Hexagonal TmNiAs from first principles

The starting structure is Materials Project mp-1207672.

VASP relaxed the atoms and the lattice in PBE, with PBE PAW potentials (Ni_pv, As, Tm_3), a 520 eV cutoff, Gaussian smearing of 0.1 eV and 8×8×2 k-points along the computed cell's own vectors. The spins are collinear and spin–orbit coupling is left out, so no moment has an orbital part. An atom's moment is the part within a sphere round it, so the atoms' moments needn't add up to the cell's.

Computing times, on virtual CPUs of a shared server
Method | k-points | Work | Runs | Total CPU time
PBE (VASP) | 8×8×2 | 1 cell of 12 atoms, relaxed | 7 | 6.4 h
A total includes any relaxation, mostly from another method's geometry, and further runs for band edges, spin states, other properties or references, whose cells and meshes can differ.

The 4f electrons of Tm are frozen in the core, as in Tm³⁺, so no computed moment includes theirs. By Hund's rules the free ion has 7 μB, from spin and orbit together, and a crystal's field can lower that. The PBE formation energy is against the pure elements, each relaxed by the same method, and has no fitted corrections. In a test on known compounds, such values lay typically 0.05 eV per atom from measured enthalpies, and over 0.18 in one case of ten. It doesn't show whether the crystal is stable against other compounds.

Property | Method and value
Net spin moment of the 12-atom cell, without the 4f electrons of Tm | PBE gives 0.00 μB
Formation energy | PBE gives −1.042 eV/atom
Volume | PBE gives 17.68 Å³ per atom

In PBE the state given has no atom with a moment of 0.1 μB or more, and no gap or one of under 0.1 eV. Its spins started with sizes of 1.5 μB on Ni. The crystal was first relaxed from a start with parallel spins, and two other patterns of signs were then tried at that geometry. Both ended with much the same moments as the first. An order that wasn't tried may lie lower. The relaxation kept the symmetry of the atoms and their starting spins. Any distortions of under 0.02 Å were then averaged out.

The crystal is hexagonal (P63/mmc). Its 12-atom cell in fractional coordinates:
a, b, c = 4.037, 4.037, 15.034 Å; α, β, γ = 90°, 90°, 120°
Ni 0.6667 0.3333 0.6357
Ni 0.3333 0.6667 0.3643
Ni 0.3333 0.6667 0.1357
Ni 0.6667 0.3333 0.8643
As 0.6667 0.3333 0.1198
As 0.3333 0.6667 0.8802
As 0.3333 0.6667 0.6198
As 0.6667 0.3333 0.3802
Tm 0 0 0.75
Tm 0 0 0.25
Tm 0 0 0.5
Tm 0 0 0

Spin moments in μB, without the 4f electrons of Tm, in the same order of atoms:
PBE: 0.00 0.00 0.00 0.00 0.00 0.00 0.00 0.00 0.00 0.00 0.00 0.00